Relaxed structures: Co3PdNi

The amount of Fe in Co3PdNi was varied, by putting it in place of one Co atom (next to 9 Co and 3 Ni) in cells of 35, 20 and 10 atoms. In each cell the atoms and the lattice relaxed.

Co3PdNi (R3m), spin-polarized, relaxed in r2SCAN:
{"group": "R3m", "cell": {"a": 2.558, "c": 30.978}, "sites": [["Co", "3a", 0, 0, 0.0042], ["Co", "3a", 0, 0, 0.4011], ["Co", "3a", 0, 0, 0.7991], ["Ni", "3a", 0, 0, 0.1956], ["Pd", "3a", 0, 0, 0.5999]]}

Fe substituting for Co (next to 9 Co and 3 Ni) in Co3PdNi (R3m), 4.76% Fe, spin-polarized, relaxed in PBEsol:
{"group": "R3", "cell": {"a": 6.727, "c": 30.651}, "sites": [["Co", "3a", 0, 0, 0.2809], ["Co", "3a", 0, 0, 0.8849], ["Co", "9b", 0.0441, 0.2338, 0.1535], ["Co", "9b", 0.048, 0.2409, 0.5517], ["Co", "9b", 0.048, 0.2385, 0.9477], ["Co", "9b", 0.1406, 0.7122, 0.8846], ["Co", "9b", 0.1434, 0.7144, 0.281], ["Co", "9b", 0.1447, 0.7121, 0.487], ["Fe", "3a", 0, 0, 0.4869], ["Ni", "3a", 0, 0, 0.09], ["Ni", "9b", 0.047, 0.2381, 0.7569], ["Ni", "9b", 0.1425, 0.7146, 0.0905], ["Pd", "3a", 0, 0, 0.6856], ["Pd", "9b", 0.0476, 0.238, 0.3523], ["Pd", "9b", 0.1431, 0.7146, 0.6854]]}

Fe substituting for Co (next to 9 Co and 3 Ni) in Co3PdNi (R3m), 4.76% Fe, spin-polarized, relaxed in r2SCAN:
{"group": "R3", "cell": {"a": 6.782, "c": 30.98}, "sites": [["Co", "3a", 0, 0, 0.4331], ["Co", "3a", 0, 0, 0.8293], ["Co", "9b", 0.0431, 0.8118, 0.8944], ["Co", "9b", 0.0448, 0.8066, 0.4965], ["Co", "9b", 0.0474, 0.8107, 0.0996], ["Co", "9b", 0.1396, 0.4251, 0.8291], ["Co", "9b", 0.1432, 0.4279, 0.4327], ["Co", "9b", 0.1444, 0.435, 0.2279], ["Fe", "3a", 0, 0, 0.2275], ["Ni", "3a", 0, 0, 0.6247], ["Ni", "9b", 0.0485, 0.8095, 0.2906], ["Ni", "9b", 0.1413, 0.4287, 0.6243], ["Pd", "3a", 0, 0, 0.0285], ["Pd", "9b", 0.0481, 0.8098, 0.6954], ["Pd", "9b", 0.1431, 0.4288, 0.0284]]}

Fe substituting for Co (next to 9 Co and 3 Ni) in Co3PdNi (R3m), 8.33% Fe, spin-polarized, relaxed in PBEsol:
{"group": "R3m", "cell": {"a": 5.089, "c": 30.652}, "sites": [["Co", "3a", 0, 0, 0.5986], ["Co", "3a", 0, 0, 0.9956], ["Co", "9b", 0.0041, 0.5021, 0.5995], ["Co", "9b", 0.1667, 0.3333, 0.3285], ["Co", "9b", 0.167, 0.3339, 0.5344], ["Fe", "3a", 0, 0, 0.2012], ["Ni", "3a", 0, 0, 0.8047], ["Ni", "9b", 0.1671, 0.3342, 0.1378], ["Pd", "3a", 0, 0, 0.3994], ["Pd", "9b", 0.0001, 0.5, 0.3999]]}

Fe substituting for Co (next to 9 Co and 3 Ni) in Co3PdNi (R3m), 8.33% Fe, spin-polarized, relaxed in r2SCAN:
{"group": "R3m", "cell": {"a": 5.123, "c": 31.043}, "sites": [["Co", "3a", 0, 0, 0.5981], ["Co", "3a", 0, 0, 0.9962], ["Co", "9b", 0.0008, 0.5004, 0.9955], ["Co", "9b", 0.0049, 0.5024, 0.5998], ["Co", "9b", 0.1671, 0.3342, 0.5338], ["Fe", "3a", 0, 0, 0.2012], ["Ni", "3a", 0, 0, 0.8045], ["Ni", "9b", 0.1673, 0.3345, 0.1375], ["Pd", "3a", 0, 0, 0.3995], ["Pd", "9b", 0.0002, 0.5001, 0.4001]]}

Fe substituting for Co (next to 9 Co and 3 Ni) in Co3PdNi (R3m), 16.7% Fe, spin-polarized, relaxed in PBEsol:
10
Lattice="1.2729 -2.2048 0 -1.2729 -2.2048 0 0 -1.4699 -20.4771" pbc="T T T"
Co 0 -1.47 -20.352
Co 0 -4.41 -18.438
Fe 0 -2.94 -16.408
Ni 0 -1.47 -14.455
Pd 0 -4.41 -12.258
Co 0 -2.94 -10.077
Co 0 -1.47 -8.151
Co 0 -4.41 -6.181
Ni 0 -2.94 -4.245
Pd 0 -1.47 -2.059

Fe substituting for Co (next to 9 Co and 3 Ni) in Co3PdNi (R3m), 16.7% Fe, spin-polarized, relaxed in r2SCAN:
10
Lattice="1.2864 -2.2281 0 -1.2864 -2.2281 0 0 -1.4854 -20.6488" pbc="T T T"
Co 0 -1.485 -20.537
Co 0 -4.456 -18.594
Fe 0 -2.971 -16.539
Ni 0 -1.485 -14.574
Pd 0 -4.456 -12.366
Co 0 -2.971 -10.177
Co 0 -1.485 -8.215
Co 0 -4.456 -6.22
Ni 0 -2.971 -4.268
Pd 0 -1.485 -2.079
